Relaxed structures: InGa2N3

Films of InGa2N3 with (100) faces were cut to different thicknesses. Each has the bulk's composition, and bare surfaces. Indices refer to the conventional cell of the ordered crystal (Cmc21). The in-plane lattice was held at the bulk's, and all atoms relaxed.

InGa2N3 (Cmc21), relaxed in PBEsol (VASP):
{"group": "Cmc2_1", "cell": {"a": 9.905, "b": 5.713, "c": 5.335}, "sites": [["Ga", "8b", 0.1705, 0.1634, 0.9927], ["In", "4a", 0, 0.3252, 0.4896], ["N", "4a", 0, 0.3076, 0.8953], ["N", "8b", 0.1802, 0.1534, 0.3589]]}

The (100) surface of InGa2N3 (Cmc21), 5.0 Å film, relaxed in PBEsol (VASP):
12
Lattice="5.7131 0 0 0 5.3347 0 0 0 16.5704" pbc="T T F"
N 1.932 1.86 6.501
N 3.781 4.527 6.501
Ga 2.175 0.065 6.788
Ga 3.538 2.732 6.788
N 4.601 2.052 8.285
In 0.94 2.572 8.285
N 1.112 4.719 8.285
In 4.773 5.239 8.285
Ga 2.175 0.065 9.782
Ga 3.538 2.732 9.782
N 1.932 1.86 10.07
N 3.781 4.527 10.07

The (100) surface of InGa2N3 (Cmc21), 9.9 Å film, relaxed in PBEsol (VASP):
24
Lattice="5.7131 0 0 0 5.3347 0 0 0 21.5231" pbc="T T F"
N 1.954 1.874 6.507
N 3.759 4.542 6.507
Ga 2.161 0.081 6.826
Ga 3.553 2.748 6.826
In 0.964 2.596 8.244
In 4.749 5.263 8.244
N 4.613 2.078 8.285
N 1.1 4.745 8.285
Ga 3.779 2.612 9.993
Ga 1.934 5.279 9.993
N 1.968 1.898 10.061
N 3.745 4.566 10.061
N 4.824 1.898 11.462
Ga 0.922 2.612 11.53
N 0.889 4.566 11.462
Ga 4.791 5.279 11.53
N 1.756 2.078 13.238
N 3.957 4.745 13.238
In 3.82 2.596 13.28
In 1.893 5.263 13.28
Ga 5.017 0.081 14.697
Ga 0.696 2.748 14.697
N 4.81 1.874 15.016
N 0.903 4.542 15.016

The (100) surface of InGa2N3 (Cmc21), 14.9 Å film, relaxed in PBEsol (VASP):
36
Lattice="5.7131 0 0 0 5.3347 0 0 0 26.4758" pbc="T T F"
N 1.954 1.881 6.507
N 3.759 4.548 6.507
Ga 2.161 0.087 6.825
Ga 3.552 2.754 6.825
In 0.965 2.602 8.246
In 4.748 5.269 8.246
N 4.614 2.084 8.284
N 1.099 4.751 8.284
Ga 3.779 2.619 9.987
Ga 1.934 5.287 9.987
N 1.969 1.905 10.062
N 3.744 4.572 10.062
N 4.834 1.902 11.453
Ga 0.933 2.614 11.544
N 0.879 4.569 11.453
Ga 4.78 5.282 11.544
N 1.753 2.097 13.238
In 3.853 2.6 13.238
N 3.96 4.765 13.238
In 1.86 5.268 13.238
Ga 0.933 2.614 14.932
Ga 4.78 5.282 14.932
N 4.834 1.902 15.023
N 0.879 4.569 15.023
N 1.969 1.905 16.414
N 3.744 4.572 16.414
Ga 3.779 2.619 16.489
Ga 1.934 5.287 16.489
N 4.614 2.084 18.192
In 0.965 2.602 18.23
N 1.099 4.751 18.192
In 4.748 5.269 18.23
Ga 2.161 0.087 19.651
Ga 3.552 2.754 19.651
N 1.954 1.881 19.969
N 3.759 4.548 19.969
